Relaxed structures: Ag2CuAl4

Films of Ag2CuAl4 were cut with (010) or (110) faces. Each has the bulk's composition, and bare surfaces. Indices refer to the conventional cell of the ordered crystal (Imm2). The in-plane lattice was held at the bulk's, and all atoms relaxed.

Ag2CuAl4 (Imm2), relaxed in r2SCAN+D3(BJ):
{"group": "Imm2", "cell": {"a": 2.807, "b": 3.831, "c": 19.766}, "sites": [["Ag", "2a", 0, 0, 0.1418], ["Ag", "2a", 0, 0, 0.4313], ["Al", "2a", 0, 0, 0.0086], ["Al", "2a", 0, 0, 0.2841], ["Al", "2a", 0, 0, 0.7098], ["Al", "2a", 0, 0, 0.8556], ["Cu", "2a", 0, 0, 0.5687]]}

The (010) surface of Ag2CuAl4 (Imm2), 9.6 Å film, relaxed in r2SCAN:
35
Lattice="19.9639 0 0 0 2.8145 0 0 0 20.7102" pbc="T T F"
Al 4.287 1.407 6.207
Al 16.13 1.407 6.353
Al 12.484 1.407 6.545
Ag 1.389 1.407 6.636
Ag 7.136 1.407 6.567
Cu 18.661 1.407 6.83
Al 9.841 1.407 6.932
Al 14.353 0 8.083
Al 2.949 0 8.328
Al 5.656 0 8.312
Cu 8.417 0 8.521
Al 19.905 0 8.528
Ag 17.152 0 8.583
Ag 11.369 0 8.877
Ag 1.539 1.407 10.355
Al 4.254 1.407 10.355
Ag 6.892 1.407 10.355
Al 9.525 1.407 10.355
Al 13.167 1.407 10.355
Al 15.741 1.407 10.355
Cu 18.752 1.407 10.355
Ag 11.369 0 11.833
Ag 17.152 0 12.128
Cu 8.417 0 12.19
Al 19.905 0 12.183
Al 2.949 0 12.382
Al 5.656 0 12.398
Al 14.353 0 12.627
Al 9.841 1.407 13.778
Cu 18.661 1.407 13.881
Ag 1.389 1.407 14.075
Ag 7.136 1.407 14.143
Al 12.484 1.407 14.165
Al 16.13 1.407 14.358
Al 4.287 1.407 14.504

The (010) surface of Ag2CuAl4 (Imm2), 9.6 Å film, relaxed in PBEsol:
35
Lattice="19.9871 0 0 0 2.7973 0 0 0 20.7102" pbc="T T F"
Al 4.291 1.399 6.212
Al 16.197 1.399 6.3
Ag 7.132 1.399 6.577
Al 12.498 1.399 6.587
Ag 1.391 1.399 6.672
Cu 18.702 1.399 6.804
Al 9.834 1.399 6.935
Al 14.413 0 8.068
Al 5.675 0 8.325
Al 2.928 0 8.354
Cu 8.415 0 8.525
Ag 17.172 0 8.543
Al 19.901 0 8.543
Ag 11.378 0 8.889
Ag 1.5 1.399 10.355
Al 4.248 1.399 10.355
Ag 6.902 1.399 10.355
Al 9.534 1.399 10.355
Al 13.198 1.399 10.355
Al 15.814 1.399 10.355
Cu 18.716 1.399 10.355
Ag 11.378 0 11.822
Cu 8.415 0 12.185
Ag 17.172 0 12.167
Al 19.901 0 12.168
Al 2.928 0 12.356
Al 5.675 0 12.385
Al 14.413 0 12.642
Al 9.834 1.399 13.776
Cu 18.702 1.399 13.906
Ag 1.391 1.399 14.039
Ag 7.132 1.399 14.133
Al 12.498 1.399 14.123
Al 16.197 1.399 14.41
Al 4.291 1.399 14.498

The (010) surface of Ag2CuAl4 (Imm2), 9.6 Å film, relaxed in r2SCAN+D3(BJ):
35
Lattice="19.7922 0 0 0 2.8033 0 0 0 20.7102" pbc="T T F"
Al 4.25 1.402 6.215
Al 15.94 1.402 6.369
Al 12.416 1.402 6.516
Ag 1.376 1.402 6.636
Ag 7.079 1.402 6.579
Cu 18.488 1.402 6.834
Al 9.772 1.402 6.912
Al 14.211 0 8.126
Al 2.92 0 8.337
Al 5.61 0 8.326
Cu 8.368 0 8.525
Al 19.731 0 8.531
Ag 16.994 0 8.582
Ag 11.284 0 8.856
Ag 1.522 1.402 10.355
Al 4.221 1.402 10.355
Ag 6.849 1.402 10.355
Al 9.47 1.402 10.355
Al 13.041 1.402 10.355
Al 15.601 1.402 10.355
Cu 18.577 1.402 10.355
Ag 11.284 0 11.854
Ag 16.994 0 12.128
Cu 8.368 0 12.185
Al 19.731 0 12.179
Al 2.92 0 12.373
Al 5.61 0 12.384
Al 14.211 0 12.584
Al 9.772 1.402 13.798
Cu 18.488 1.402 13.876
Ag 1.376 1.402 14.074
Ag 7.079 1.402 14.131
Al 12.416 1.402 14.195
Al 15.94 1.402 14.341
Al 4.25 1.402 14.496

The (110) surface of Ag2CuAl4 (Imm2), 11.3 Å film, relaxed in r2SCAN:
35
Lattice="4.7787 0 0 -2.3894 9.9819 0 0 0 22.0559" pbc="T T F"
Ag 3.238 2.863 6.336
Al 0.845 4.084 6.395
Al 3.238 5.681 6.444
Ag -1.56 8.572 6.366
Al 3.204 0.173 6.463
Al 0.844 7.216 6.458
Cu 0.772 1.343 6.611
Al 1.545 0.164 8.743
Al -0.847 4.171 8.733
Al 1.521 5.662 8.713
Cu 3.905 1.372 8.753
Ag 1.554 2.845 8.756
Al -0.838 7.117 8.76
Ag 1.565 8.616 8.79
Al 4.613 0.185 11.028
Cu 2.224 1.381 11.028
Ag -0.166 2.826 11.028
Al 2.224 4.179 11.028
Al -0.166 5.663 11.028
Al 2.224 7.103 11.028
Ag -0.166 8.635 11.028
Al 2.903 0.164 13.313
Cu 0.542 1.372 13.303
Ag 2.894 2.845 13.3
Al 0.516 4.171 13.323
Al 2.926 5.662 13.343
Al 0.507 7.117 13.296
Ag -1.896 8.616 13.266
Cu 3.676 1.343 15.445
Al 1.244 0.173 15.592
Al 1.21 5.681 15.612
Al -1.175 7.216 15.598
Ag 1.209 2.863 15.72
Al 3.602 4.084 15.661
Ag 1.229 8.572 15.69

The (110) surface of Ag2CuAl4 (Imm2), 11.3 Å film, relaxed in PBEsol:
35
Lattice="4.7641 0 0 -2.3821 9.9936 0 0 0 22.0559" pbc="T T F"
Ag 3.216 2.856 6.371
Al 0.833 4.04 6.398
Ag -1.555 8.598 6.414
Al 3.193 0.184 6.474
Al 3.219 5.687 6.468
Al 0.842 7.246 6.479
Cu 0.759 1.345 6.626
Al -0.854 4.133 8.743
Al 1.506 5.66 8.724
Al 1.535 0.173 8.755
Cu 3.886 1.384 8.76
Ag 1.537 2.837 8.763
Al -0.84 7.148 8.778
Ag 1.554 8.653 8.801
Al 4.599 0.192 11.028
Cu 2.217 1.397 11.028
Ag -0.165 2.815 11.028
Al 2.217 4.146 11.028
Al -0.165 5.66 11.028
Al 2.217 7.134 11.028
Ag -0.165 8.673 11.028
Al 2.899 0.173 13.301
Cu 0.548 1.384 13.296
Ag 2.897 2.837 13.293
Al 0.524 4.133 13.313
Al 2.928 5.66 13.332
Al 0.51 7.148 13.278
Ag -1.884 8.653 13.255
Cu 3.675 1.345 15.429
Al 1.241 0.184 15.582
Al 1.215 5.687 15.588
Al -1.172 7.246 15.577
Ag 1.224 8.598 15.642
Ag 1.218 2.856 15.685
Al 3.602 4.04 15.658

The (110) surface of Ag2CuAl4 (Imm2), 11.3 Å film, relaxed in r2SCAN+D3(BJ):
35
Lattice="4.748 0 0 -2.374 9.8961 0 0 0 22.0559" pbc="T T F"
Ag 3.232 2.84 6.35
Al 0.854 4.061 6.394
Al 3.23 5.631 6.429
Al 0.853 7.141 6.448
Ag -1.534 8.493 6.371
Al 3.201 0.166 6.477
Cu 0.789 1.335 6.625
Al -0.831 4.152 8.733
Al 1.524 5.619 8.71
Al 1.544 0.157 8.755
Cu 3.891 1.362 8.765
Ag 1.554 2.83 8.767
Al -0.824 7.047 8.754
Ag 1.564 8.529 8.794
Al 4.583 0.179 11.028
Cu 2.209 1.368 11.028
Ag -0.164 2.813 11.028
Al 2.209 4.161 11.028
Al -0.164 5.622 11.028
Al 2.209 7.033 11.028
Ag -0.164 8.544 11.028
Al 2.875 0.157 13.301
Cu 0.528 1.362 13.291
Ag 2.865 2.83 13.289
Al 0.502 4.152 13.323
Al 2.895 5.619 13.346
Al 0.495 7.047 13.302
Ag -1.893 8.529 13.262
Cu 3.63 1.335 15.431
Al 1.218 0.166 15.579
Al 1.189 5.631 15.627
Al -1.182 7.141 15.607
Ag 1.187 2.84 15.706
Al 3.565 4.061 15.662
Ag 1.205 8.493 15.685
